Relaxed structures: YAgCu

In YAgCu, one Y atom in 9 was replaced by Ca, Sc or Sr. All runs used one cell of 27 atoms, in which the atoms and the lattice relaxed.

YAgCu (I4mm), relaxed in PBEsol (VASP):
{"group": "I4mm", "cell": {"a": 3.534, "c": 9.013}, "sites": [["Ag", "2a", 0, 0, 0.3176], ["Cu", "2a", 0, 0, 0.6704], ["Y", "2a", 0, 0, 0.9997]]}

Ca substituting for Y in YAgCu (I4mm), 1 in 9, relaxed in r2SCAN (VASP):
{"group": "I4mm", "cell": {"a": 10.728, "c": 9.123}, "sites": [["Ag", "2a", 0, 0, 0.3128], ["Ag", "8c", 0.1671, 0.1671, 0.817], ["Ag", "8d", 0, 0.3345, 0.3185], ["Ca", "2a", 0, 0, 0.9983], ["Cu", "2a", 0, 0, 0.6689], ["Cu", "8c", 0.1701, 0.1701, 0.1719], ["Cu", "8d", 0, 0.3334, 0.6697], ["Y", "8c", 0.1663, 0.1663, 0.4993], ["Y", "8d", 0, 0.3319, 0.0006]]}

Ca substituting for Y in YAgCu (I4mm), 1 in 9, relaxed in PBEsol (VASP):
{"group": "I4mm", "cell": {"a": 10.597, "c": 9.042}, "sites": [["Ag", "2a", 0, 0, 0.3126], ["Ag", "8c", 0.167, 0.167, 0.8164], ["Ag", "8d", 0, 0.3346, 0.318], ["Ca", "2a", 0, 0, 0.9982], ["Cu", "2a", 0, 0, 0.6697], ["Cu", "8c", 0.1698, 0.1698, 0.1728], ["Cu", "8d", 0, 0.3332, 0.6704], ["Y", "8c", 0.1663, 0.1663, 0.499], ["Y", "8d", 0, 0.3318, 0.0004]]}

Sc substituting for Y in YAgCu (I4mm), 1 in 9, relaxed in r2SCAN (VASP):
{"group": "I4mm", "cell": {"a": 10.707, "c": 9.016}, "sites": [["Ag", "2a", 0, 0, 0.3119], ["Ag", "8c", 0.1619, 0.1619, 0.8217], ["Ag", "8d", 0, 0.3343, 0.3197], ["Cu", "2a", 0, 0, 0.6739], ["Cu", "8c", 0.1618, 0.1618, 0.1655], ["Cu", "8d", 0, 0.3338, 0.6686], ["Sc", "2a", 0, 0, 0.0003], ["Y", "8c", 0.1668, 0.1668, 0.4999], ["Y", "8d", 0, 0.3315, 0.0002]]}

Sc substituting for Y in YAgCu (I4mm), 1 in 9, relaxed in PBEsol (VASP):
{"group": "I4mm", "cell": {"a": 10.581, "c": 8.935}, "sites": [["Ag", "2a", 0, 0, 0.3112], ["Ag", "8c", 0.1624, 0.1624, 0.8212], ["Ag", "8d", 0, 0.3341, 0.3191], ["Cu", "2a", 0, 0, 0.6744], ["Cu", "8c", 0.1627, 0.1627, 0.1665], ["Cu", "8d", 0, 0.3333, 0.6694], ["Sc", "2a", 0, 0, 0.9998], ["Y", "8c", 0.1667, 0.1667, 0.4996], ["Y", "8d", 0, 0.3318, 0]]}

Sr substituting for Y in YAgCu (I4mm), 1 in 9, relaxed in r2SCAN (VASP):
{"group": "I4mm", "cell": {"a": 10.783, "c": 9.164}, "sites": [["Ag", "2a", 0, 0, 0.3225], ["Ag", "8c", 0.1697, 0.1697, 0.8154], ["Ag", "8d", 0, 0.3329, 0.3172], ["Cu", "2a", 0, 0, 0.6629], ["Cu", "8c", 0.1728, 0.1728, 0.1737], ["Cu", "8d", 0, 0.3331, 0.6701], ["Sr", "2a", 0, 0, 0.0001], ["Y", "8c", 0.1667, 0.1667, 0.4996], ["Y", "8d", 0, 0.3341, 0.9998]]}

Sr substituting for Y in YAgCu (I4mm), 1 in 9, relaxed in PBEsol (VASP):
{"group": "I4mm", "cell": {"a": 10.641, "c": 9.091}, "sites": [["Ag", "2a", 0, 0, 0.3216], ["Ag", "8c", 0.1693, 0.1693, 0.8142], ["Ag", "8d", 0, 0.3335, 0.3167], ["Cu", "2a", 0, 0, 0.6643], ["Cu", "8c", 0.172, 0.172, 0.175], ["Cu", "8d", 0, 0.3332, 0.6709], ["Sr", "2a", 0, 0, 0.9999], ["Y", "8c", 0.1668, 0.1668, 0.4992], ["Y", "8d", 0, 0.3335, 0.9997]]}
